Computed properties of BaGeBr6 (Fm-3m)

This crystal was modelled from SrGeF6 (Fm-3m) by replacing F by Br, then replacing Sr by Ba.

How was it computed?
HSE06: hybrid DFT (our DFT code), gave the structure
G0W0@r2SCAN: many-body GW (VASP), at the HSE06 geometry
r2SCAN: meta-GGA DFT (our DFT code), relaxed for itself

Computing times, on virtual CPUs of a shared AMD EPYC server
Method | k-points | One run
HSE06 (our DFT code) | 4×4×4 | 73 s on 2 CPUs
HSE06 (VASP) | 2×2×2 | not given
r2SCAN (our DFT code) | 4×4×4 | 22 s on 1 CPU
MS2 (GPAW) | 4×4×4 | not given
HSE12 (VASP) | 2×2×2 | not given
G0W0@r2SCAN (VASP) | 2×2×2 | not given
evGW0@r2SCAN (VASP) | 2×2×2 | not given
One run is the wall time to compute the 8-atom cell from scratch, at fixed geometry with those k-points, plus any analysis of its bands, orbitals and charges, which differs between methods. Semilocal runs correct the energies, forces and stresses of HSE06 (VASP) for a coarse k-mesh, and a single run's time leaves them out.

A machine-learned potential finds that this structure, once disturbed, distorts and gains at least 150 meV per atom. The G0W0@r2SCAN gap is rough, as its basis and k-mesh aren't fully converged. The formation energy's elemental references include the Br2 molecule.

Where are the atoms?
The crystal is cubic (Fm-3m). Its primitive cell in extended XYZ format, in Å:
8
Lattice="0 5.6641 5.6641 5.6641 0 5.6641 5.6641 5.6641 0" pbc="T T T"
Br 3.189 5.664 5.664
Br 8.139 5.664 5.664
Br 5.664 3.189 5.664
Br 5.664 8.139 5.664
Br 5.664 5.664 3.189
Br 5.664 5.664 8.139
Ge 5.664 5.664 5.664
Ba 0 0 0

What is known of its stability?
At 0 K, PBEsol in our DFT code finds it unstable, with imaginary vibration at the zone centre (down to 32i cm⁻¹).

What does the calculation predict?
Property | HSE06 | G0W0@r2SCAN | r2SCAN
Band gap (eV) | 1.80 | 3.27 | 1.07
Formation energy (eV/atom) | −1.109 | n/a | −1.204
Volume per atom (Å³) | 45.43 | n/a | 45.42
Harmonic-mean electron mass (m_e) | n/a | n/a | 0.473

In HSE06 the gap is direct; the valence edge is mainly Br p; the conduction edge is mainly Br p and Ge s. The self-consistent evGW0@r2SCAN in the program VASP gives a band gap of 3.60 eV.